Orthorhombic Na3LiAgCl3Br2 from first principles

Na3LiAgCl3Br2 was derived from Na4AgF3Br2 (Immm; itself made from NaF by substitution) by replacing F by Cl, then replacing 25% of the Na by Li in an ordered pattern.

We optimised the atoms and lattice with plane-wave PBEsol, keeping the symmetry. We then ran the hybrid PBE0 on the result. For comparison we relaxed it with the machine-learned potential PET-MAD-S 1.6.

Computing times, on virtual CPUs of a shared Intel Xeon (Granite Rapids) server
Method | k-points | One run
PBEsol | 6×6×6 | 1.8 min on 1 CPU
PBE0 | 4×4×4 | 3.9 min on 2 CPUs
PET-MAD-S 1.6 | n/a | under 1 s on 1 CPU
One run is the wall time to compute the 10-atom cell from scratch, at fixed geometry with those k-points, plus any analysis of its bands, orbitals and charges, which differs between methods.

The formation energy's elemental references include the Br2 molecule.

{"space_group": "Imm2 (No. 44)", "abc_angstrom": [3.967, 5.608, 19.703], "angles": [90, 90, 90], "sites": [["Cl", "2b", 0.5, 0, 0.0913], ["Cl", "2b", 0, 0.5, 0.0016], ["Cl", "2b", 0, 0.5, 0.3987], ["Li", "2a", 0, 0, 0.8072], ["Na", "2a", 0, 0, 0.1931], ["Na", "2a", 0, 0, 0.5978], ["Na", "2a", 0, 0, 0.4056], ["Br", "2b", 0.5, 0, 0.3011], ["Br", "2b", 0, 0.5, 0.2084], ["Ag", "2a", 0, 0, 0.9953]]}

At 0 K, PBEsol finds no imaginary vibration at the zone centre. Its PBEsol energy of mixing from Na4AgCl3Br2 and Li4AgCl3Br2 in the Immm structure is +9 meV/atom.

Property | Method and value
Band gap (eV) | PBEsol gives 2.67, PBE0 gives 5.06
Formation energy (eV/atom) | PBEsol gives −1.480, PET-MAD-S 1.6 gives −1.714
Volume per atom (Å³) | PBEsol gives 21.92, PET-MAD-S 1.6 gives 22.50
Mean static permittivity | PBEsol gives 12.8

In PBEsol the gap is indirect; the valence edge is mainly Ag d and Cl p.